Relaxed structures: AgBiTe2

In AgBiTe2, one Te atom in 14 was replaced by P, Sb or I. All runs used one cell of 28 atoms, in which the atoms and the lattice relaxed.

AgBiTe2 (R-3m), relaxed in N12 (VASP):
{"group": "R-3m", "cell": {"a": 4.374, "c": 20.785}, "sites": [["Ag", "3a", 0, 0, 0], ["Bi", "3b", 0, 0, 0.5], ["Te", "6c", 0, 0, 0.2564]]}

P substituting for Te in AgBiTe2 (R-3m), 1 in 14, relaxed in r2SCAN (VASP):
{"group": "R3", "cell": {"a": 11.558, "c": 21.054}, "sites": [["Ag", "3a", 0, 0, 0.9998], ["Ag", "9b", 0.037, 0.2057, 0.6756], ["Ag", "9b", 0.1418, 0.7156, 0.9994], ["Bi", "3a", 0, 0, 0.4997], ["Bi", "9b", 0.0529, 0.242, 0.1661], ["Bi", "9b", 0.1559, 0.7083, 0.4952], ["P", "3a", 0, 0, 0.7559], ["Te", "3a", 0, 0, 0.2536], ["Te", "9b", 0.0465, 0.2371, 0.4085], ["Te", "9b", 0.0483, 0.239, 0.9203], ["Te", "9b", 0.145, 0.7146, 0.2568], ["Te", "9b", 0.1461, 0.7208, 0.7417]]}

P substituting for Te in AgBiTe2 (R-3m), 1 in 14, relaxed in PBEsol (VASP):
{"group": "R3", "cell": {"a": 11.405, "c": 20.545}, "sites": [["Ag", "3a", 0, 0, 0.0013], ["Ag", "9b", 0.0499, 0.8092, 0.6672], ["Ag", "9b", 0.1589, 0.4542, 0.9923], ["Bi", "3a", 0, 0, 0.4996], ["Bi", "9b", 0.0406, 0.8223, 0.1717], ["Bi", "9b", 0.1447, 0.4245, 0.5004], ["P", "3a", 0, 0, 0.2493], ["Te", "3a", 0, 0, 0.7437], ["Te", "9b", 0.0447, 0.8083, 0.4077], ["Te", "9b", 0.0539, 0.8134, 0.9269], ["Te", "9b", 0.1396, 0.4272, 0.7429], ["Te", "9b", 0.1443, 0.4291, 0.2598]]}

P substituting for Te in AgBiTe2 (R-3m), 1 in 14, relaxed in N12 (VASP):
{"group": "R3", "cell": {"a": 11.426, "c": 20.946}, "sites": [["Ag", "3a", 0, 0, 0.9996], ["Ag", "9b", 0.031, 0.1686, 0.6808], ["Ag", "9b", 0.1436, 0.7156, 0.9985], ["Bi", "3a", 0, 0, 0.4956], ["Bi", "9b", 0.051, 0.2408, 0.1627], ["Bi", "9b", 0.1503, 0.7083, 0.4992], ["P", "3a", 0, 0, 0.7679], ["Te", "3a", 0, 0, 0.2514], ["Te", "9b", 0.0487, 0.2417, 0.9207], ["Te", "9b", 0.0495, 0.2397, 0.4059], ["Te", "9b", 0.1448, 0.7227, 0.7386], ["Te", "9b", 0.1454, 0.7171, 0.2553]]}

Sb substituting for Te in AgBiTe2 (R-3m), 1 in 14, relaxed in r2SCAN (VASP):
{"group": "R3", "cell": {"a": 11.642, "c": 21.063}, "sites": [["Ag", "3a", 0, 0, 0.0002], ["Ag", "9b", 0.0477, 0.8083, 0.6668], ["Ag", "9b", 0.143, 0.4297, 0.0007], ["Bi", "3a", 0, 0, 0.498], ["Bi", "9b", 0.0462, 0.8169, 0.1698], ["Bi", "9b", 0.1446, 0.4272, 0.4993], ["Sb", "3a", 0, 0, 0.2572], ["Te", "3a", 0, 0, 0.7441], ["Te", "9b", 0.0497, 0.81, 0.9231], ["Te", "9b", 0.0547, 0.8145, 0.4083], ["Te", "9b", 0.1429, 0.4282, 0.7446], ["Te", "9b", 0.1443, 0.4316, 0.2543]]}

Sb substituting for Te in AgBiTe2 (R-3m), 1 in 14, relaxed in PBEsol (VASP):
{"group": "R3", "cell": {"a": 11.474, "c": 20.612}, "sites": [["Ag", "3a", 0, 0, 0.0002], ["Ag", "9b", 0.0475, 0.8086, 0.6663], ["Ag", "9b", 0.1418, 0.4295, 0.0007], ["Bi", "3a", 0, 0, 0.4985], ["Bi", "9b", 0.0462, 0.8167, 0.1693], ["Bi", "9b", 0.1448, 0.4278, 0.4994], ["Sb", "3a", 0, 0, 0.2619], ["Te", "3a", 0, 0, 0.7412], ["Te", "9b", 0.0495, 0.8104, 0.9249], ["Te", "9b", 0.0499, 0.8104, 0.4071], ["Te", "9b", 0.1425, 0.4281, 0.7415], ["Te", "9b", 0.144, 0.4305, 0.2569]]}

Sb substituting for Te in AgBiTe2 (R-3m), 1 in 14, relaxed in N12 (VASP):
{"group": "R3", "cell": {"a": 11.566, "c": 20.686}, "sites": [["Ag", "3a", 0, 0, 0.9999], ["Ag", "9b", 0.0476, 0.8084, 0.6664], ["Ag", "9b", 0.1408, 0.4276, 0.0012], ["Bi", "3a", 0, 0, 0.4972], ["Bi", "9b", 0.0463, 0.8188, 0.1703], ["Bi", "9b", 0.1451, 0.4273, 0.4992], ["Sb", "3a", 0, 0, 0.2606], ["Te", "3a", 0, 0, 0.7427], ["Te", "9b", 0.0506, 0.8104, 0.9242], ["Te", "9b", 0.0548, 0.8138, 0.4067], ["Te", "9b", 0.1434, 0.4284, 0.744], ["Te", "9b", 0.1446, 0.433, 0.2547]]}

I substituting for Te in AgBiTe2 (R-3m), 1 in 14, relaxed in r2SCAN (VASP):
{"group": "R3", "cell": {"a": 11.675, "c": 21.257}, "sites": [["Ag", "3a", 0, 0, 0.0003], ["Ag", "9b", 0.0542, 0.251, 0.6656], ["Ag", "9b", 0.1443, 0.7135, 0.0006], ["Bi", "3a", 0, 0, 0.4982], ["Bi", "9b", 0.0414, 0.2348, 0.1664], ["Bi", "9b", 0.1337, 0.7188, 0.5034], ["I", "3a", 0, 0, 0.7405], ["Te", "3a", 0, 0, 0.2549], ["Te", "9b", 0.0486, 0.2397, 0.4099], ["Te", "9b", 0.0506, 0.2387, 0.9223], ["Te", "9b", 0.1421, 0.7108, 0.2551], ["Te", "9b", 0.1426, 0.7128, 0.7454]]}

I substituting for Te in AgBiTe2 (R-3m), 1 in 14, relaxed in PBEsol (VASP):
{"group": "R3", "cell": {"a": 11.511, "c": 20.783}, "sites": [["Ag", "3a", 0, 0, 0.9995], ["Ag", "9b", 0.0465, 0.8101, 0.6665], ["Ag", "9b", 0.1386, 0.4192, 0.0014], ["Bi", "3a", 0, 0, 0.5016], ["Bi", "9b", 0.0524, 0.8011, 0.1635], ["Bi", "9b", 0.1402, 0.4311, 0.5003], ["I", "3a", 0, 0, 0.2585], ["Te", "3a", 0, 0, 0.7426], ["Te", "9b", 0.0461, 0.8086, 0.924], ["Te", "9b", 0.0467, 0.8111, 0.4086], ["Te", "9b", 0.1415, 0.427, 0.2592], ["Te", "9b", 0.1462, 0.4287, 0.7424]]}

I substituting for Te in AgBiTe2 (R-3m), 1 in 14, relaxed in N12 (VASP):
{"group": "R3", "cell": {"a": 11.6, "c": 20.934}, "sites": [["Ag", "3a", 0, 0, 0.9993], ["Ag", "9b", 0.046, 0.8104, 0.6664], ["Ag", "9b", 0.1373, 0.4141, 0.0012], ["Bi", "3a", 0, 0, 0.5022], ["Bi", "9b", 0.0534, 0.8, 0.1633], ["Bi", "9b", 0.1391, 0.432, 0.5], ["I", "3a", 0, 0, 0.2593], ["Te", "3a", 0, 0, 0.7445], ["Te", "9b", 0.0447, 0.8105, 0.4109], ["Te", "9b", 0.0451, 0.8087, 0.9217], ["Te", "9b", 0.1416, 0.4263, 0.258], ["Te", "9b", 0.1464, 0.428, 0.7434]]}
